Computed properties of Ir2TeSeF2 (P3m1)

This crystal was modelled from IrSF (P3m1) by replacing S by Se, then making a 1 + 1 superlattice of Se and Te (0001) planes.

Method
We optimised the atoms and lattice with plane-wave HSE06+D3 in VASP, keeping the symmetry. We then ran RPA@r2SCAN (VASP) on the result. For comparison we relaxed it with r2SCAN+D3(BJ) (VASP).

Computing times, on virtual CPUs of a shared AMD EPYC server
Method | k-points | One run
HSE06+D3 (VASP) | 4×4×2 | 6.1 min on 8 CPUs
r2SCAN+D3(BJ) (VASP) | 8×8×3 | 5 min on 1 CPU
r2SCAN (VASP) | 8×8×3 | 5.8 min on 1 CPU
mTASK (VASP) | 8×8×3 | 20 min on 1 CPU
DD-r2SCANH (VASP) | 4×4×2 | 3.4 min on 4 CPUs
RPA@r2SCAN (VASP) | n/a | 41 min on 16 CPUs
One run is the wall time to compute the 6-atom cell from scratch, at fixed geometry with those k-points, plus any analysis of its bands, orbitals and charges, which differs between methods. One run of DD-r2SCANH (VASP) leaves out the run for its permittivity. Semilocal runs correct the energies, forces and stresses of HSE06+D3 (VASP) for a coarse k-mesh, and a single run's time leaves them out. The RPA's time for a cell covers about twenty starts of its program, on the primitive cell and several k-meshes, which count as one run.

Spin-orbit coupling is left out of the properties listed below, though the crystal holds Ir and Te. The RPA's numerical error is about 5 meV per atom in a crystal with a clear gap and 15 in one without, or at times three times that, so it doesn't resolve smaller differences. HSE06+D3 (VASP): In tests on layered crystals, this functional mostly had a layer's own lattice within 1%, but put the layers 2 to 3% too far apart. The HSE06+D3 k-mesh is coarse, which can put its gap about 0.05 eV off.

Structure
{"space_group": "P3m1 (No. 156)", "abc_angstrom": [3.542, 3.542, 9.951], "angles": [90, 90, 120], "sites": [["F", "1c", 0.6667, 0.3333, 0.3899], ["F", "1c", 0.6667, 0.3333, 0.8637], ["Te", "1b", 0.3333, 0.6667, 0.124], ["Se", "1b", 0.3333, 0.6667, 0.6215], ["Ir", "1a", 0, 0, 0.4994], ["Ir", "1a", 0, 0, 0.9815]]}

Properties
Property | HSE06+D3 | r2SCAN+D3(BJ) | RPA@r2SCAN
Band gap (eV) | 1.92 | 1.04 | n/a
Formation energy (eV/atom) | n/a | −0.784 | −0.615
Volume per atom (Å³) | 18.02 | 17.55 | n/a
Harmonic-mean electron mass (m_e) | n/a | 1.216 | n/a

In HSE06+D3 the gap is indirect.

Stability
At 0 K, the machine-learned potential PET-MAD-S 1.6+D3(BJ) finds no imaginary vibration in a supercell of 24 atoms.